Crystal record: Mg8SeTe7 (R3m)

Mg8SeTe7 was modelled from Cd8SeTe7 (R3m; itself made from CdTe by substitution) by replacing Cd by Mg.

r2SCAN: meta-GGA DFT (VASP), gave the structure
HSE06: hybrid DFT (VASP), at the r2SCAN geometry
PBEsol: plane-wave DFT (VASP), relaxed for itself

Computing times, on virtual CPUs of a shared Intel Xeon server
Method | k-points | One run
r2SCAN (VASP) | 7×7×7 | 6.9 min on 12 CPUs
PBEsol (VASP) | 7×7×7 | 5.6 min on 2 CPUs
HSE06 (VASP) | 4×4×4 | 17 min on 16 CPUs
One run is the wall time to compute the 16-atom cell from scratch, at fixed geometry with those k-points, plus any analysis of its bands, orbitals and charges, which differs between methods. Semilocal runs correct the energies, forces and stresses of HSE06 (VASP) for a coarse k-mesh, and a single run's time leaves them out.

Spin-orbit coupling is left out of the properties listed below, though the crystal holds Te. The HSE06 k-mesh is coarse, which can put its gap about 0.1 eV off.

data_Mg8SeTe7
_symmetry_space_group_name_H-M 'R3m'
_symmetry_Int_Tables_number 160
_cell_length_a 4.521
_cell_length_b 4.521
_cell_length_c 88.698
_cell_angle_alpha 90
_cell_angle_beta 90
_cell_angle_gamma 120
loop_
_atom_site_label
_atom_site_fract_x
_atom_site_fract_y
_atom_site_fract_z
Se1 0 0 0.2184
Mg1 0 0 0.9989
Mg2 0 0 0.6232
Mg3 0 0 0.2474
Mg4 0 0 0.8775
Mg5 0 0 0.5018
Mg6 0 0 0.1261
Mg7 0 0 0.7504
Mg8 0 0 0.3746
Te1 0 0 0.9674
Te2 0 0 0.5917
Te3 0 0 0.846
Te4 0 0 0.4703
Te5 0 0 0.0946
Te6 0 0 0.7188
Te7 0 0 0.3431

Band gap (eV): r2SCAN gives 2.66, HSE06 gives 2.88, PBEsol gives 1.98
Formation energy (eV/atom): r2SCAN gives −1.097, PBEsol gives −0.861
Volume per atom (Å³): r2SCAN gives 32.71, PBEsol gives 32.43
Harmonic-mean electron mass (m_e): r2SCAN gives 0.286, PBEsol gives 0.226
Harmonic-mean hole mass (m_e): PBEsol gives 0.52

In r2SCAN the gap is direct; the valence edge is mainly Te p; the conduction edge is mainly Mg s, Se s and Te s.

At 0 K, the machine-learned potential MACE-MPA-0 finds no imaginary vibration in a supercell of 64 atoms.